Relaxed structures from a DFT study of B on Cd's site in CdSe (P63mc)

They can include metastable forms and reference structures, such as a clean host or a free molecule. Learned potentials proposed many of the starting structures, and made any amorphous part.

A periodic cell (BCd23Se24, charge +1), relaxed in r2SCAN+rVV10:
48
Lattice="8.6326 0 -7.0431 -4.3163 7.476 -7.0431 4.3163 7.476 7.0431" pbc="T T T"
Se 6.442 8.648 -7.987
Se 2.081 8.754 -7.988
Se 4.252 4.97 -7.925
Cd 6.455 6.118 -7.069
Cd 4.401 2.521 -6.963
B 8.611 2.484 -7.024
Cd -2.273 6.271 -6.965
Cd 2.096 6.255 -7.037
Cd 4.292 9.946 -7.049
Cd 8.6 9.901 -7.036
Se 8.657 2.509 -4.873
Se 2.129 6.227 -4.37
Se 6.485 6.249 -4.429
Se 0.023 9.986 -4.426
Se 4.335 9.981 -4.393
Se 8.701 9.952 -4.37
Se 6.493 13.72 -4.426
Se 4.289 2.49 -4.32
Se -2.104 6.206 -4.324
Cd 6.529 1.278 -3.624
Cd 8.64 4.973 -3.621
Cd -2.152 8.744 -3.621
Cd 4.326 5.016 -3.538
Cd 2.174 8.724 -3.508
Cd 6.515 8.745 -3.515
Cd 0.05 12.476 -3.535
Cd 4.331 12.483 -3.51
Cd 8.639 12.457 -3.535
Cd 2.084 1.294 -3.416
Cd 0.046 4.893 -3.426
Se 4.331 5.002 -0.883
Se 8.669 4.987 -0.944
Se 2.109 8.595 -0.86
Se 6.555 8.748 -0.864
Se -0.009 12.411 -0.882
Se 4.223 12.511 -0.862
Se 1.717 1.452 -0.685
Se -0.008 4.502 -0.692
Se 11.188 8.962 -0.686
Cd 4.287 9.946 -0.108
Cd 4.199 2.518 -0.022
Cd 6.509 6.24 0.005
Cd 10.84 6.261 -0.025
Cd 2.134 6.087 0.082
Se 4.342 9.979 2.559
Se 2.186 6.28 2.723
Se 6.503 6.299 2.672
Cd 2.268 8.796 3.615

A periodic cell (BCd23Se24, charge -1), relaxed in r2SCAN+rVV10:
48
Lattice="8.6326 0 -7.0431 -4.3163 7.476 -7.0431 4.3163 7.476 7.0431" pbc="T T T"
Cd 4.295 5.072 -10.637
Se 4.144 4.984 -7.99
Se 6.437 8.424 -8.033
Se 2.195 8.793 -8
Se 6.731 1.639 -7.706
Cd 8.452 9.847 -7.143
Cd 4.475 9.904 -7.128
Cd 2.072 6.302 -7.028
B 7.787 3.333 -6.746
Cd 6.372 5.061 -6.579
Se 8.554 2.691 -4.849
Se 4.28 10.042 -4.453
Se -0.003 10.056 -4.459
Se 4.242 2.616 -4.396
Se -2.124 6.245 -4.393
Se 2.049 6.278 -4.364
Se 8.672 10.031 -4.441
Se 6.471 13.865 -4.439
Se 6.404 6.378 -4.293
Cd 6.495 1.464 -3.632
Cd -2.183 8.811 -3.623
Cd 4.324 12.55 -3.58
Cd 8.557 5.038 -3.506
Cd 2.126 8.783 -3.51
Cd 6.474 8.912 -3.524
Cd 4.244 5.111 -3.424
Cd 10.867 8.915 -3.381
Cd 2.171 1.296 -3.32
Cd -0.082 4.979 -3.318
Se 0.643 4.121 -0.905
Se 8.799 5.009 -0.864
Se 2.075 8.607 -0.855
Se 6.479 8.631 -0.894
Se 4.377 12.311 -0.934
Se 0.026 12.399 -0.868
Se 4.324 4.973 -0.787
Se 2.057 1.109 -0.741
Cd 4.23 2.39 -0.11
Cd 6.552 6.118 -0.009
Cd 10.968 6.433 -0.042
Cd 4.279 9.82 -0.008
Cd 8.565 9.96 -0.03
Cd 2.274 13.587 -0.042
Cd 2.057 6.121 0.139
Se 6.47 6.322 2.639
Se 4.376 10.002 2.617
Se 2.114 6.375 2.78
Cd 4.311 5.06 3.52

A periodic cell (BCd23Se24, atomic moments summing to 0.5 μB), relaxed in r2SCAN+rVV10:
48
Lattice="8.6326 0 -7.0431 -4.3163 7.476 -7.0431 4.3163 7.476 7.0431" pbc="T T T"
Se 6.45 8.727 -8.077
Se 2.22 8.736 -7.981
Se 4.263 5.005 -7.923
Se 6.709 1.606 -7.662
Cd 6.457 6.24 -7.118
Cd 4.357 10.013 -7.052
Cd 4.264 2.548 -6.972
Cd 2.099 6.245 -7.02
Cd -2.096 6.289 -7.043
Cd 8.593 9.922 -7.034
B 7.99 2.868 -6.769
Se 8.507 2.589 -4.849
Se 6.436 6.268 -4.458
Se 0.035 10.013 -4.472
Se 4.323 9.959 -4.403
Se 8.701 9.956 -4.358
Se 6.474 13.744 -4.431
Se 4.276 2.53 -4.342
Se -2.119 6.2 -4.349
Se 2.068 6.221 -4.347
Cd -2.177 8.783 -3.738
Cd 6.482 1.305 -3.594
Cd 8.578 4.995 -3.593
Cd 4.286 5.049 -3.505
Cd 2.135 8.731 -3.497
Cd 6.507 8.744 -3.52
Cd 0.023 12.466 -3.492
Cd 4.327 12.462 -3.526
Cd 8.616 12.477 -3.536
Cd -0.025 4.846 -3.42
Cd 2.221 1.185 -3.32
Se 4.294 4.96 -0.854
Se 8.72 5.047 -0.934
Se 6.507 8.687 -0.877
Se 4.311 12.383 -0.877
Se 2.08 8.556 -0.843
Se 0.052 12.439 -0.837
Se 1.995 1.298 -0.736
Se -0.109 4.574 -0.65
Cd 4.27 2.387 -0.115
Cd 6.488 6.174 -0.007
Cd 10.902 6.345 -0.038
Cd 4.266 9.859 -0.031
Cd 2.11 6.064 0.145
Se 6.491 6.237 2.642
Se 4.423 9.9 2.622
Se 2.153 6.302 2.785
Cd 2.277 8.834 3.674

A periodic cell (BCd47Se48, charge +1), relaxed in r2SCAN+rVV10:
96
Lattice="0 0 14.0861 12.9489 7.476 0 0 14.9521 0" pbc="T T T"
Cd 4.193 2.547 0.025
Cd 2.149 6.086 0.042
Cd 6.503 6.246 0.029
Cd 10.895 6.291 0.026
Cd 4.313 9.963 0
Cd 8.748 10.023 0.045
B 12.946 9.96 0.012
Cd 10.785 13.563 0.025
Cd 6.433 13.715 0.031
Cd 2.036 13.766 0.044
Cd 12.946 17.394 0.029
Se 0.002 2.488 2.149
Se 8.64 17.443 2.649
Se 4.326 2.513 2.657
Se 2.179 6.225 2.671
Se 6.481 6.231 2.677
Se 0.006 9.97 2.677
Se 4.321 9.969 2.656
Se 8.631 9.988 2.673
Se 2.147 13.695 2.672
Se 6.478 13.71 2.679
Se 10.777 13.7 2.657
Se 10.807 21.172 2.658
Cd 2.134 1.269 3.387
Cd 0.001 4.945 3.388
Cd 10.826 8.74 3.387
Cd 6.486 16.204 3.55
Cd 10.796 16.201 3.548
Cd 8.636 19.93 3.549
Cd 4.335 4.99 3.584
Cd 2.166 8.73 3.556
Cd 6.471 8.722 3.556
Cd 4.326 12.456 3.555
Cd 8.627 12.473 3.586
Cd 12.947 19.927 3.585
Se 2.135 1.254 6.048
Se 10.805 8.727 6.048
Se 12.945 12.43 6.05
Se 4.311 4.976 6.226
Se 2.16 8.696 6.202
Se 6.485 8.733 6.203
Se 4.292 12.456 6.203
Se 8.633 12.453 6.226
Se 6.455 16.207 6.198
Se 10.779 16.171 6.196
Se 8.65 19.934 6.197
Se 12.943 19.935 6.225
Cd 12.943 9.96 6.962
Cd 4.265 2.466 7.066
Cd 2.115 6.193 7.063
Cd 6.485 6.231 7.062
Cd 10.79 6.274 7.065
Cd 8.676 9.943 7.064
Cd 4.313 9.96 7.085
Cd 6.456 13.707 7.063
Cd 10.828 13.67 7.065
Cd 2.147 13.75 7.063
Cd 8.627 17.437 7.078
Cd 12.942 17.422 7.061
Se 0.002 2.489 9.606
Se 2.101 6.199 9.733
Se 6.485 6.237 9.713
Se 10.788 6.3 9.735
Se 8.693 9.928 9.733
Se 0.004 9.958 9.713
Se 4.32 9.966 9.743
Se 6.472 13.708 9.714
Se 10.859 13.67 9.736
Se 2.166 13.772 9.733
Se 4.26 17.404 9.737
Se 8.636 17.443 9.736
Cd 4.314 4.979 10.516
Cd 0.002 12.468 10.517
Cd 8.646 12.453 10.517
Cd 8.648 4.995 10.598
Cd 2.158 8.704 10.607
Cd 6.496 8.729 10.608
Cd 4.309 12.471 10.605
Cd 6.463 16.203 10.601
Cd 10.798 16.178 10.6
Cd 2.071 1.293 10.682
Cd 0.01 4.878 10.683
Cd 10.882 8.775 10.681
Se 4.348 5 13.178
Se 8.587 12.467 13.178
Se 12.943 19.887 13.179
Se 8.709 5.037 13.255
Se 2.147 8.61 13.264
Se 6.566 8.763 13.265
Se 4.225 12.513 13.261
Se 10.796 16.089 13.258
Se 6.376 16.23 13.259
Se 1.734 1.477 13.401
Se 11.205 8.959 13.4
Se 12.946 11.97 13.402
Cd 8.626 17.437 14.078

A periodic cell (BCd23Se24, charge +1), relaxed in HSE06:
48
Lattice="8.6326 0 -7.0431 -4.3163 7.476 -7.0431 4.3163 7.476 7.0431" pbc="T T T"
Se 6.439 8.649 -7.99
Se 2.087 8.752 -7.988
Se 4.26 4.977 -7.923
Se 6.876 1.494 -7.722
Cd 6.463 6.121 -7.072
Cd 4.399 2.529 -6.962
B 8.619 2.483 -7.027
Cd -2.271 6.275 -6.963
Cd 2.097 6.253 -7.037
Cd 8.602 9.896 -7.037
Cd 4.292 9.951 -7.048
Se 8.645 2.499 -4.881
Se 2.123 6.22 -4.37
Se 6.485 6.245 -4.431
Se 8.697 9.946 -4.371
Se 0.019 9.983 -4.425
Se 4.331 9.982 -4.392
Se 6.493 13.716 -4.426
Se 4.287 2.493 -4.318
Se -2.109 6.209 -4.321
Cd 6.52 1.272 -3.625
Cd 8.639 4.966 -3.626
Cd -2.158 8.748 -3.623
Cd 4.324 5.021 -3.535
Cd 2.172 8.719 -3.511
Cd 6.512 8.741 -3.516
Cd 0.046 12.471 -3.533
Cd 4.328 12.485 -3.51
Cd 8.637 12.45 -3.534
Cd 2.082 1.29 -3.42
Cd 0.038 4.891 -3.428
Se 4.328 5.008 -0.878
Se 8.68 4.991 -0.948
Se 2.116 8.6 -0.861
Se 6.562 8.746 -0.864
Se -0.003 12.409 -0.878
Se 4.219 12.516 -0.86
Se 1.724 1.461 -0.686
Se -0.001 4.496 -0.692
Cd 4.294 9.949 -0.107
Cd 4.209 2.523 -0.024
Cd 6.514 6.239 0.005
Cd 10.85 6.264 -0.025
Cd 2.134 6.098 0.083
Se 4.337 9.975 2.562
Se 2.182 6.282 2.726
Se 6.498 6.294 2.673
Cd 2.261 8.797 3.62

A periodic cell (BCd23Se24, net moment 1 μB), relaxed in HSE06:
48
Lattice="8.6326 0 -7.0431 -4.3163 7.476 -7.0431 4.3163 7.476 7.0431" pbc="T T T"
Se 6.437 8.642 -7.989
Se 2.072 8.748 -7.983
Se 4.247 4.959 -7.927
Cd 6.451 6.112 -7.077
Cd 4.288 9.944 -7.056
Cd 4.394 2.502 -6.972
B 8.612 2.479 -7.033
Cd 2.093 6.249 -7.037
Cd -2.279 6.261 -6.955
Cd 8.59 9.899 -7.034
Se 8.645 2.504 -4.879
Se 2.13 6.223 -4.372
Se 6.487 6.246 -4.436
Se 0.013 9.984 -4.427
Se 4.326 9.981 -4.398
Se 8.695 9.951 -4.369
Se 6.489 13.72 -4.432
Se 4.284 2.482 -4.323
Se -2.1 6.205 -4.318
Cd 6.528 1.277 -3.614
Cd 8.641 4.956 -3.622
Cd -2.178 8.755 -3.621
Cd 4.33 5.012 -3.54
Cd 2.163 8.723 -3.515
Cd 6.505 8.744 -3.524
Cd 0.044 12.472 -3.535
Cd 4.329 12.482 -3.514
Cd 8.636 12.46 -3.538
Cd 2.072 1.298 -3.415
Cd 0.051 4.887 -3.413
Se 4.321 4.999 -0.886
Se 8.66 4.986 -0.946
Se 2.097 8.593 -0.867
Se 6.543 8.741 -0.873
Se -0.018 12.41 -0.88
Se 4.217 12.512 -0.866
Se 1.704 1.446 -0.687
Se -0.012 4.486 -0.693
Se 11.18 8.955 -0.689
Cd 4.277 9.944 -0.114
Cd 4.191 2.51 -0.028
Cd 6.497 6.235 0.005
Cd 10.824 6.271 -0.036
Cd 2.121 6.09 0.078
Se 4.327 9.975 2.554
Se 2.181 6.28 2.722
Se 6.499 6.299 2.674
Cd 2.255 8.793 3.635

A periodic cell (BCd23Se24, charge -1), relaxed in HSE06:
48
Lattice="8.6326 0 -7.0431 -4.3163 7.476 -7.0431 4.3163 7.476 7.0431" pbc="T T T"
Cd 4.3 5.066 -10.626
Se 4.15 4.974 -7.98
Se 6.426 8.493 -8.041
Se 2.186 8.783 -8.004
Se 6.713 1.651 -7.713
Cd 4.447 9.916 -7.122
Cd 8.464 9.855 -7.138
Cd 2.082 6.298 -7.034
B 7.784 3.33 -6.753
Cd 6.37 5.06 -6.574
Se 8.531 2.71 -4.839
Se -0.008 10.046 -4.452
Se 4.248 2.613 -4.391
Se -2.117 6.236 -4.389
Se 2.061 6.275 -4.369
Se 4.288 10.037 -4.449
Se 8.66 10.028 -4.433
Se 6.474 13.85 -4.431
Se 6.407 6.353 -4.284
Cd 6.486 1.447 -3.63
Cd -2.193 8.809 -3.638
Cd 4.324 12.542 -3.572
Cd 8.563 5.048 -3.5
Cd 2.127 8.776 -3.518
Cd 6.472 8.892 -3.525
Cd 4.243 5.101 -3.425
Cd 10.864 8.911 -3.389
Cd 2.178 1.284 -3.337
Cd -0.063 4.971 -3.328
Se 0.641 4.129 -0.901
Se 8.799 5.02 -0.861
Se 2.085 8.613 -0.863
Se 6.474 8.635 -0.894
Se 4.373 12.328 -0.927
Se 0.019 12.402 -0.872
Se 2.084 1.115 -0.758
Se 4.324 4.976 -0.798
Cd 4.231 2.401 -0.104
Cd 6.551 6.123 -0.017
Cd 10.969 6.438 -0.035
Cd 4.279 9.834 -0.004
Cd 8.552 9.959 -0.02
Cd 2.264 13.597 -0.039
Cd 2.069 6.128 0.135
Se 6.477 6.305 2.631
Se 4.377 9.997 2.623
Se 2.124 6.367 2.779
Cd 4.317 5.051 3.517

A periodic cell (BCd23Se24, net moment 1 μB), relaxed in HSE06:
48
Lattice="8.6326 0 -7.0431 -4.3163 7.476 -7.0431 4.3163 7.476 7.0431" pbc="T T T"
Se 6.464 8.726 -8.069
Se 2.209 8.733 -7.978
Se 4.255 5.001 -7.932
Se 6.712 1.61 -7.666
Cd 6.427 6.243 -7.104
Cd 4.251 2.557 -6.968
Cd 2.103 6.242 -7.021
Cd -2.091 6.272 -7.048
Cd 8.608 9.932 -7.039
Cd 4.357 10.002 -7.047
B 7.977 2.883 -6.764
Se 8.495 2.602 -4.845
Se 0.037 10.008 -4.469
Se -2.12 6.194 -4.36
Se 2.074 6.217 -4.353
Se 6.43 6.276 -4.444
Se 4.319 9.958 -4.399
Se 8.689 9.961 -4.365
Se 6.469 13.735 -4.422
Se 4.274 2.527 -4.34
Cd -2.159 8.765 -3.742
Cd 6.465 1.289 -3.589
Cd 8.578 5.023 -3.58
Cd 4.284 5.044 -3.509
Cd 2.135 8.723 -3.501
Cd 6.503 8.751 -3.515
Cd 0.032 12.462 -3.495
Cd 4.325 12.456 -3.52
Cd 8.618 12.476 -3.543
Cd -0.022 4.847 -3.442
Cd 2.217 1.18 -3.332
Se 4.304 4.958 -0.864
Se 8.707 5.042 -0.919
Se 6.5 8.695 -0.872
Se 4.319 12.385 -0.874
Se 2.02 1.28 -0.752
Se 2.094 8.57 -0.847
Se 0.051 12.446 -0.847
Se -0.113 4.583 -0.65
Cd 4.276 2.396 -0.11
Cd 6.485 6.186 -0.002
Cd 10.903 6.329 -0.023
Cd 4.268 9.868 -0.021
Cd 2.136 6.076 0.143
Se 6.498 6.231 2.646
Se 4.415 9.901 2.632
Se 2.165 6.293 2.781
Cd 2.268 8.834 3.648

A periodic cell (BCd23Se24, charge +1), relaxed in DD-RSH-CAM:
48
Lattice="8.6326 0 -7.0431 -4.3163 7.476 -7.0431 4.3163 7.476 7.0431" pbc="T T T"
Se 6.438 8.648 -7.992
Se 2.087 8.752 -7.989
Se 4.26 4.977 -7.922
Se 6.879 1.495 -7.72
Cd 6.466 6.12 -7.074
Cd 4.401 2.528 -6.962
B 8.619 2.483 -7.026
Cd -2.271 6.278 -6.963
Cd 2.097 6.253 -7.037
Cd 8.601 9.896 -7.037
Cd 4.292 9.951 -7.047
Se 8.644 2.499 -4.884
Se 2.122 6.219 -4.37
Se 6.486 6.245 -4.433
Se 8.698 9.945 -4.37
Se 0.018 9.982 -4.427
Se 4.332 9.982 -4.391
Se 6.493 13.717 -4.427
Se 4.287 2.491 -4.317
Se -2.108 6.209 -4.32
Cd 6.522 1.273 -3.625
Cd 8.639 4.963 -3.627
Cd -2.161 8.749 -3.625
Cd 4.324 5.021 -3.534
Cd 2.171 8.718 -3.511
Cd 6.512 8.74 -3.516
Cd 0.045 12.471 -3.533
Cd 4.328 12.486 -3.51
Cd 8.637 12.45 -3.534
Cd 2.082 1.29 -3.418
Cd 0.037 4.891 -3.426
Se 4.327 5.008 -0.877
Se 8.681 4.991 -0.95
Se 2.115 8.598 -0.86
Se 6.564 8.746 -0.864
Se -0.003 12.409 -0.877
Se 4.217 12.518 -0.86
Se 1.722 1.462 -0.685
Se 0 4.493 -0.69
Cd 4.294 9.949 -0.108
Cd 4.208 2.521 -0.026
Cd 6.514 6.238 0.005
Cd 10.85 6.268 -0.028
Cd 2.131 6.097 0.083
Se 4.337 9.976 2.561
Se 2.181 6.283 2.728
Se 6.499 6.295 2.674
Cd 2.261 8.797 3.622

A periodic cell (BCd23Se24, net moment 1 μB), relaxed in DD-RSH-CAM:
48
Lattice="8.6326 0 -7.0431 -4.3163 7.476 -7.0431 4.3163 7.476 7.0431" pbc="T T T"
Se 6.432 8.641 -7.988
Se 2.076 8.745 -7.983
Se 4.255 4.964 -7.921
Cd 6.464 6.116 -7.081
Cd 4.285 9.947 -7.057
Cd 4.395 2.505 -6.972
B 8.622 2.48 -7.036
Cd 2.094 6.249 -7.037
Cd -2.275 6.271 -6.959
Cd 8.588 9.893 -7.036
Se 8.636 2.495 -4.89
Se 2.125 6.214 -4.372
Se 6.49 6.239 -4.438
Se 8.692 9.947 -4.371
Se 0.006 9.978 -4.427
Se 4.324 9.982 -4.397
Se 6.49 13.72 -4.432
Se 4.286 2.484 -4.321
Se -2.104 6.211 -4.319
Cd 6.53 1.277 -3.612
Cd 8.638 4.942 -3.622
Cd -2.192 8.761 -3.617
Cd 4.329 5.016 -3.536
Cd 2.161 8.718 -3.517
Cd 6.504 8.737 -3.524
Cd 0.037 12.467 -3.53
Cd 4.327 12.486 -3.515
Cd 8.635 12.456 -3.535
Cd 2.076 1.295 -3.417
Cd 0.039 4.889 -3.414
Se 4.316 5.003 -0.879
Se 8.667 4.987 -0.947
Se 2.103 8.6 -0.869
Se 6.547 8.739 -0.872
Se -0.012 12.408 -0.873
Se 4.213 12.516 -0.865
Se 1.711 1.456 -0.689
Se -0.003 4.482 -0.692
Se 11.188 8.966 -0.682
Cd 4.282 9.946 -0.114
Cd 4.198 2.511 -0.03
Cd 6.503 6.233 0.004
Cd 10.829 6.279 -0.039
Cd 2.116 6.1 0.073
Se 4.324 9.972 2.556
Se 2.174 6.276 2.719
Se 6.492 6.295 2.674
Cd 2.247 8.789 3.636

A periodic cell (BCd23Se24, charge -1), relaxed in DD-RSH-CAM:
48
Lattice="8.6326 0 -7.0431 -4.3163 7.476 -7.0431 4.3163 7.476 7.0431" pbc="T T T"
Cd 4.3 5.067 -10.628
Se 4.149 4.974 -7.983
Se 6.427 8.475 -8.039
Se 2.186 8.786 -8.005
Se 6.721 1.65 -7.712
Cd 4.45 9.912 -7.122
Cd 8.463 9.85 -7.137
Cd 2.082 6.3 -7.034
B 7.78 3.334 -6.75
Cd 6.374 5.085 -6.586
Se 8.536 2.706 -4.844
Se -0.01 10.045 -4.45
Se 4.288 10.037 -4.45
Se 4.249 2.615 -4.392
Se -2.116 6.236 -4.388
Se 2.059 6.275 -4.368
Se 8.663 10.027 -4.434
Se 6.473 13.85 -4.434
Se 6.408 6.355 -4.282
Cd 6.489 1.446 -3.632
Cd -2.199 8.807 -3.64
Cd 4.324 12.543 -3.573
Cd 8.564 5.043 -3.501
Cd 2.126 8.777 -3.518
Cd 6.472 8.893 -3.526
Cd 4.241 5.102 -3.422
Cd 10.864 8.909 -3.386
Cd 2.175 1.289 -3.334
Cd -0.062 4.97 -3.327
Se 0.637 4.129 -0.897
Se 8.804 5.017 -0.86
Se 2.084 8.61 -0.863
Se 6.476 8.633 -0.894
Se 4.376 12.326 -0.928
Se 0.018 12.398 -0.871
Se 2.076 1.114 -0.752
Se 4.323 4.978 -0.795
Cd 4.227 2.403 -0.102
Cd 6.553 6.122 -0.016
Cd 10.971 6.441 -0.039
Cd 4.279 9.833 -0.005
Cd 8.557 9.958 -0.022
Cd 2.263 13.594 -0.037
Cd 2.067 6.127 0.136
Se 6.476 6.309 2.631
Se 4.375 9.998 2.622
Se 2.122 6.368 2.781
Cd 4.316 5.051 3.517

A periodic cell (BCd23Se24, net moment 1 μB), relaxed in DD-RSH-CAM:
48
Lattice="8.6326 0 -7.0431 -4.3163 7.476 -7.0431 4.3163 7.476 7.0431" pbc="T T T"
Se 6.463 8.726 -8.074
Se 2.21 8.734 -7.979
Se 4.256 5.002 -7.932
Se 6.714 1.611 -7.666
Cd 6.43 6.242 -7.106
Cd 4.255 2.556 -6.968
Cd 2.104 6.243 -7.022
Cd -2.093 6.275 -7.045
Cd 8.608 9.93 -7.038
Cd 4.358 10.002 -7.048
B 7.972 2.887 -6.761
Se 8.499 2.601 -4.848
Se 0.037 10.008 -4.469
Se -2.116 6.192 -4.357
Se 2.073 6.217 -4.353
Se 6.43 6.276 -4.445
Se 4.319 9.958 -4.399
Se 8.693 9.96 -4.364
Se 6.469 13.736 -4.426
Se 4.273 2.526 -4.338
Cd -2.163 8.766 -3.748
Cd 6.468 1.291 -3.592
Cd 8.577 5.02 -3.582
Cd 4.283 5.044 -3.51
Cd 2.135 8.723 -3.5
Cd 6.504 8.75 -3.516
Cd 0.031 12.462 -3.495
Cd 4.326 12.457 -3.52
Cd 8.618 12.477 -3.543
Cd -0.019 4.845 -3.437
Cd 2.213 1.183 -3.328
Se 4.304 4.959 -0.864
Se 8.71 5.043 -0.92
Se 6.501 8.695 -0.872
Se 4.318 12.385 -0.873
Se 2.093 8.566 -0.846
Se 0.052 12.444 -0.845
Se 2.009 1.286 -0.745
Se -0.112 4.581 -0.65
Cd 4.273 2.397 -0.11
Cd 6.486 6.185 -0.002
Cd 10.906 6.335 -0.027
Cd 4.268 9.867 -0.022
Cd 2.133 6.071 0.142
Se 6.497 6.233 2.647
Se 4.415 9.901 2.63
Se 2.163 6.293 2.78
Cd 2.27 8.831 3.652
